Trigonal Ag2MnI6O18 from first principles

The starting structure is that of Li2TiI6O18 (P3), with Ti replaced by Mn, and Li replaced by Ag.

VASP relaxed the atoms and the lattice in PBE+U, with PBE PAW potentials (O, Mn_pv, Ag, I), a 520 eV cutoff, Gaussian smearing of 0.05 eV, U = 3.9 eV on Mn d and 3×3×4 k-points along the computed cell's own vectors. r2SCAN was run once at that geometry, with no U, from the same starting spins. The spins are collinear and spin–orbit coupling is left out, so no moment has an orbital part. An atom's moment is the part within a sphere round it, so the atoms' moments needn't add up to the cell's. In a test, such moments on V to Ni lay typically 0.2 to 0.4 μB from measured ordered moments.

Computing times, on virtual CPUs of a shared server
Method | k-points | Work | Runs | Total CPU time
PBE+U (VASP) | 3×3×4 | 1 cell of 27 atoms, relaxed | 6 | 4 h
r2SCAN (VASP) | 3×3×4 | 1 cell of 27 atoms, fixed geometry | 1 | 60 min
A total includes any relaxation, mostly from another method's geometry, and further runs for band edges, spin states, other properties or references, whose cells and meshes can differ.

The PBE+U formation energy is against the pure elements, each relaxed by the same method but with no U on Mn. It includes the fitted corrections of Wang et al. (2021) that the Materials Project uses: −0.687 eV for each O and −1.668 eV for each Mn. In a test on known compounds, such values lay typically 0.05 eV per atom from measured enthalpies, and over 0.18 in one case of ten. It doesn't show whether the crystal is stable against other compounds.

Net spin moment of the 27-atom cell: PBE+U gives 3.00 μB, r2SCAN gives 3.00 μB
Formation energy: PBE+U gives −0.860 eV/atom
Volume: PBE+U gives 16.68 Å³ per atom

In PBE+U the state given has parallel spins, and a gap at the computed k-points. Its spins started with sizes of 5 μB on Mn. The crystal was relaxed from a start with parallel spins. No other order was tried, so the true one is left open. The relaxation kept the symmetry of the atoms and their starting spins. Any distortions of under 0.02 Å were then averaged out.

The crystal is trigonal (P3). Its 27-atom cell in POSCAR format:
Ag2MnI6O18
1.0
9.7393 0 0
-4.8696 8.4345 0
0 0 5.4837
O Mn Ag I
18 1 2 6
Direct
0.5471 0.4535 0.5073
0.9064 0.4529 0.5073
0.5465 0.0936 0.5073
0.1231 0.8803 0.0059
0.7572 0.8769 0.0059
0.1197 0.2428 0.0059
0.4635 0.62 0.1401
0.1565 0.5365 0.1401
0.38 0.8435 0.1401
0.2138 0.7347 0.5531
0.5209 0.7862 0.5531
0.2653 0.4791 0.5531
0.7107 0.5682 0.0248
0.8574 0.2893 0.0248
0.4318 0.1426 0.0248
0.9429 0.7578 0.5408
0.8149 0.0571 0.5408
0.2422 0.1851 0.5408
0.3333 0.6667 0.3502
0.6667 0.3333 0.2505
0 0 0.7637
0.6835 0.7067 0.2122
0.0233 0.3165 0.2122
0.2933 0.9767 0.2122
0.0062 0.6327 0.6915
0.6266 0.9938 0.6915
0.3673 0.3734 0.6915

Spin moments in μB, in the same order of atoms:
PBE+U: 0.00 0.00 0.00 0.00 0.00 0.00 −0.03 −0.03 −0.03 −0.03 −0.03 −0.03 −0.01 −0.01 −0.01 −0.01 −0.01 −0.01 3.18 −0.02 −0.01 0.01 0.01 0.01 0.01 0.01 0.01
r2SCAN: 0.01 0.01 0.01 0.00 0.00 0.00 0.00 0.00 0.00 −0.01 −0.01 −0.01 −0.01 −0.01 −0.01 0.00 0.00 0.00 2.88 −0.01 0.00 0.01 0.01 0.01 0.01 0.01 0.01